Crystal record: Ta5NbCd4 (Cmmm)

Ta5NbCd4 was derived from Ta3Au2 (I4/mmm) by replacing Au by Cd, then replacing 16.7% of the Ta by Nb in an ordered pattern.

r2SCAN: meta-GGA DFT (VASP), gave the structure
PBEsol: plane-wave DFT (VASP), relaxed for itself
PET-MAD-S 1.6: machine-learned potential, relaxed for itself

Computing times, on virtual CPUs of a shared Intel Xeon server
Method | k-points | One run
r2SCAN (VASP) | 7×7×7 | not given
r2SCAN (GPAW) | 7×7×7 | 7.6 min on 8 CPUs
PBEsol (VASP) | 7×7×7 | not given
MS-PBEl (VASP) | 7×7×7 | not given
PET-MAD-S 1.6 | n/a | under 1 s on 1 CPU
PBEsol+DMFT (w2dynamics) | 8×8×8 | not given
One run is the wall time to compute the 10-atom cell from scratch, at fixed geometry with those k-points, plus any analysis of its bands, orbitals and charges, which differs between methods. DMFT's k-points and times are for primitive cells, which can have fewer atoms, and one run covers its bands and all the iterations of its loop.

The density of states is a broadened average over interpolated bands, and can be 20% or more from the value at the Fermi level itself.

data_Ta5NbCd4
_symmetry_space_group_name_H-M 'Cmmm'
_symmetry_Int_Tables_number 65
_cell_length_a 4.798
_cell_length_b 16.679
_cell_length_c 4.798
_cell_angle_alpha 90
_cell_angle_beta 90
_cell_angle_gamma 90
loop_
_atom_site_label
_atom_site_fract_x
_atom_site_fract_y
_atom_site_fract_z
Nb1 0 0 0
Ta1 0 0.5 0.5
Ta2 0 0.4151 0
Ta3 0 0.0848 0.5
Cd1 0 0.1978 0
Cd2 0 0.3015 0.5

Property | r2SCAN | PBEsol | PET-MAD-S 1.6
Formation energy (eV/atom) | 0.162 | 0.155 | 0.143
Volume per atom (Å³) | 19.20 | 18.73 | 19.07
Bulk modulus (GPa) | n/a | n/a | 120
Density of states within 0.4 eV of E_F (states/eV per atom) | 0.51 | 0.54 | n/a

It has no band gap in r2SCAN, and the states at the Fermi level are mainly Ta d. Dynamical mean-field theory (PBEsol+DMFT in w2dynamics; U = 3 eV and J = 0.48 eV on Nb d) describes the paramagnet at 600 K. Such results depend on U and J. The paramagnet is a Fermi liquid. It has a mass enhancement of 1.0 and no large unscreened d moment.

At 0 K, PET-MAD-S 1.6 finds no imaginary vibration in a supercell of 80 atoms. In r2SCAN it is unstable against its elements.